Computed properties of Pb2Zn5SeTe6 (R3m)

Pb2Zn5SeTe6 was derived from Sn2Ge5SeTe6 (R3m; itself made from GeTe by substitution) by replacing Sn by Pb, then replacing Ge by Zn.

PBEsol: plane-wave DFT (VASP), gave the structure

Computing times, on virtual CPUs of a shared Intel Xeon server
Method | k-points | One run
PBEsol (VASP) | 9×9×9 | 4.2 min on 16 CPUs
One run is the wall time to compute the 14-atom cell from scratch, at fixed geometry with those k-points, plus any analysis of its bands, orbitals and charges, which differs between methods.

A machine-learned potential finds that this structure, once disturbed, distorts and gains at least 100 meV per atom.

The crystal is trigonal (R3m). Its primitive cell in fractional coordinates:
a, b, c = 4.092, 4.092, 24.024 Å; α, β, γ = 94.89°, 94.89°, 60°
Zn 0.9958 0.9958 0.9873
Zn 0.2847 0.2847 0.854
Zn 0.5737 0.5737 0.7211
Zn 0.8623 0.8623 0.587
Zn 0.7076 0.7076 0.1227
Se 0.5098 0.5098 0.5293
Pb 0.1505 0.1505 0.4516
Pb 0.4254 0.4254 0.2762
Te 0.6408 0.6408 0.9225
Te 0.9291 0.9291 0.7873
Te 0.2174 0.2174 0.6522
Te 0.7877 0.7877 0.363
Te 0.0628 0.0628 0.1883
Te 0.3525 0.3525 0.0576

Formation energy (eV/atom): PBEsol gives −0.219
Volume per atom (Å³): PBEsol gives 24.77

It has no band gap in PBEsol. The machine-learned potential MACE-MPA-0 has no result, as it relaxes the crystal to another structure.